Relaxed structures: Zr2O

Films of Zr2O with (11-20) faces were cut to different thicknesses. Each has the bulk's composition, and bare surfaces. The in-plane lattice was held at the bulk's, and all atoms relaxed.

The (11-20) surface of Zr2O (P-3m1), 4.9 Å film, relaxed in r2SCAN:
9
Lattice="5.1949 0 0 0 5.6738 0 0 0 16.267" pbc="T T F"
Zr 1.12 1.086 6.582
Zr 4.075 4.587 6.582
O 0 2.837 6.759
O 0 0 8.133
Zr 3.71 1.776 8.133
Zr 1.484 3.898 8.133
O 0 2.837 9.508
Zr 1.12 1.086 9.685
Zr 4.075 4.587 9.685

The (11-20) surface of Zr2O (P-3m1), 4.9 Å film, relaxed in PBEsol:
9
Lattice="5.1003 0 0 0 5.6582 0 0 0 16.267" pbc="T T F"
Zr 1.107 1.074 6.616
Zr 3.994 4.584 6.616
O 0 2.829 6.674
O 0 0 8.133
Zr 3.707 1.824 8.133
Zr 1.394 3.834 8.133
O 0 2.829 9.593
Zr 1.107 1.074 9.651
Zr 3.994 4.584 9.651

The (11-20) surface of Zr2O (P-3m1), 4.9 Å film, relaxed in r2SCAN+rVV10:
9
Lattice="5.1785 0 0 0 5.6628 0 0 0 16.267" pbc="T T F"
Zr 1.119 1.085 6.579
Zr 4.06 4.578 6.579
O 0 2.831 6.765
O 0 0 8.133
Zr 3.697 1.768 8.133
Zr 1.482 3.894 8.133
O 0 2.831 9.502
Zr 1.119 1.085 9.688
Zr 4.06 4.578 9.688

The (11-20) surface of Zr2O (P-3m1), 6.5 Å film, relaxed in r2SCAN:
12
Lattice="5.1949 0 0 0 5.6738 0 0 0 17.9005" pbc="T T F"
Zr 1.208 1.079 6.583
Zr 3.987 4.595 6.583
O 0 2.837 6.74
O 0 0 8.135
Zr 3.801 1.799 8.064
Zr 1.394 3.875 8.064
Zr 1.394 1.038 9.836
O 0 2.837 9.766
Zr 3.801 4.636 9.836
O 0 0 11.161
Zr 3.987 1.758 11.318
Zr 1.208 3.916 11.318

The (11-20) surface of Zr2O (P-3m1), 6.5 Å film, relaxed in PBEsol:
12
Lattice="5.1003 0 0 0 5.6582 0 0 0 17.9005" pbc="T T F"
Zr 1.171 1.073 6.611
Zr 3.93 4.585 6.611
O 0 2.829 6.669
O 0 0 8.143
Zr 3.771 1.81 8.089
Zr 1.329 3.849 8.089
Zr 1.329 1.02 9.812
O 0 2.829 9.758
Zr 3.771 4.639 9.812
O 0 0 11.231
Zr 3.93 1.756 11.289
Zr 1.171 3.902 11.289

The (11-20) surface of Zr2O (P-3m1), 6.5 Å film, relaxed in r2SCAN+rVV10:
12
Lattice="5.1785 0 0 0 5.6628 0 0 0 17.9005" pbc="T T F"
Zr 1.201 1.074 6.581
Zr 3.977 4.589 6.581
O 0 2.831 6.741
O 0 0 8.143
Zr 3.79 1.797 8.069
Zr 1.389 3.866 8.069
Zr 1.389 1.034 9.832
O 0 2.831 9.758
Zr 3.79 4.628 9.832
O 0 0 11.159
Zr 3.977 1.757 11.319
Zr 1.201 3.906 11.319

The (11-20) surface of Zr2O (P-3m1), 8.2 Å film, relaxed in r2SCAN:
15
Lattice="5.1949 0 0 0 5.6738 0 0 0 19.5339" pbc="T T F"
Zr 1.189 1.102 6.552
Zr 4.006 4.572 6.552
O 0 2.837 6.81
O 0 0 8.052
Zr 3.73 1.785 8.09
Zr 1.465 3.889 8.09
Zr 1.214 0.994 9.767
O 0 2.837 9.767
Zr 3.981 4.679 9.767
Zr 3.73 1.785 11.444
Zr 1.465 3.889 11.444
O 0 0 11.482
O 0 2.837 12.724
Zr 1.189 1.102 12.982
Zr 4.006 4.572 12.982

The (11-20) surface of Zr2O (P-3m1), 8.2 Å film, relaxed in PBEsol:
15
Lattice="5.1003 0 0 0 5.6582 0 0 0 19.5339" pbc="T T F"
Zr 1.156 1.087 6.586
Zr 3.944 4.572 6.586
O 0 2.829 6.733
O 0 0 8.072
Zr 3.708 1.807 8.109
Zr 1.392 3.851 8.109
Zr 1.191 0.978 9.767
O 0 2.829 9.767
Zr 3.909 4.68 9.767
Zr 3.708 1.807 11.425
Zr 1.392 3.851 11.425
O 0 0 11.462
O 0 2.829 12.801
Zr 1.156 1.087 12.948
Zr 3.944 4.572 12.948

The (11-20) surface of Zr2O (P-3m1), 8.2 Å film, relaxed in r2SCAN+rVV10:
15
Lattice="5.1785 0 0 0 5.6628 0 0 0 19.5339" pbc="T T F"
Zr 1.187 1.1 6.553
Zr 3.991 4.562 6.553
O 0 2.831 6.815
O 0 0 8.052
Zr 3.72 1.781 8.097
Zr 1.459 3.881 8.097
Zr 1.209 0.99 9.767
O 0 2.831 9.767
Zr 3.969 4.673 9.767
Zr 3.72 1.781 11.437
Zr 1.459 3.881 11.437
O 0 0 11.482
O 0 2.831 12.719
Zr 1.187 1.1 12.981
Zr 3.991 4.562 12.981
